Relaxed structures: K2NiF4

One point defect at a time was put into K2NiF4: K vacancy; Ni vacancy; K interstitial. The perfect cell has 28 atoms. Its lattice was held, and the atoms relaxed.

K2NiF4 (I4/mmm), spin-polarized, relaxed in PBEsol (VASP):
{"group": "I4/mmm", "cell": {"a": 3.983, "c": 12.964}, "sites": [["F", "4c", 0, 0.5, 0], ["F", "4e", 0, 0, 0.1534], ["K", "4e", 0, 0, 0.3553], ["Ni", "2a", 0, 0, 0]]}

K2NiF4 (started in I4/mmm), spin-polarized, relaxed in PBE+U (SIESTA):
{"group": "Fmmm", "cell": {"a": 5.773, "b": 5.778, "c": 13.255}, "sites": [["F", "8e", 0.25, 0.25, 0], ["F", "8i", 0, 0, 0.1539], ["K", "8i", 0, 0, 0.3544], ["Ni", "4a", 0, 0, 0]]}

A neutral Ni vacancy in K2NiF4 (I4/mmm), 28-atom cell, spin-polarized, relaxed in PBEsol (VASP):
{"group": "C2/m", "cell": {"a": 11.266, "b": 11.267, "c": 7.068, "beta": 113.49}, "sites": [["F", "4i", 0.0679, 0.5, 0.2958], ["F", "4i", 0.0969, 0, 0.3607], ["F", "8j", 0.1227, 0.3773, 0.0033], ["F", "8j", 0.1378, 0.1393, 0.0062], ["F", "8j", 0.1751, 0.2502, 0.713], ["K", "4i", 0.1635, 0, 0.7324], ["K", "4i", 0.1896, 0.5, 0.7038], ["K", "8j", 0.0718, 0.2325, 0.2871], ["Ni", "2b", 0, 0.5, 0], ["Ni", "4e", 0.25, 0.25, 0]]}

A neutral K interstitial in K2NiF4 (I4/mmm), 28-atom cell, spin-polarized, relaxed in PBEsol (VASP):
{"group": "C2", "cell": {"a": 11.266, "b": 11.267, "c": 7.068, "beta": 113.49}, "sites": [["F", "4c", 0.0798, 0.9993, 0.3077], ["F", "4c", 0.0948, 0.4982, 0.3226], ["F", "4c", 0.1121, 0.6262, 0.9503], ["F", "4c", 0.1201, 0.872, 0.9675], ["F", "4c", 0.1218, 0.377, 0.9931], ["F", "4c", 0.1275, 0.1249, 0.0041], ["F", "4c", 0.1726, 0.2459, 0.6972], ["F", "4c", 0.1849, 0.7594, 0.6613], ["K", "2b", 0, 0.6296, 0.5], ["K", "4c", 0.0676, 0.2498, 0.2864], ["K", "4c", 0.0957, 0.7649, 0.259], ["K", "4c", 0.1776, 0.0035, 0.7085], ["K", "4c", 0.2042, 0.4761, 0.7375], ["Ni", "2a", 0, 0.001, 0], ["Ni", "2a", 0, 0.5014, 0], ["Ni", "4c", 0.2492, 0.7493, 0.978]]}
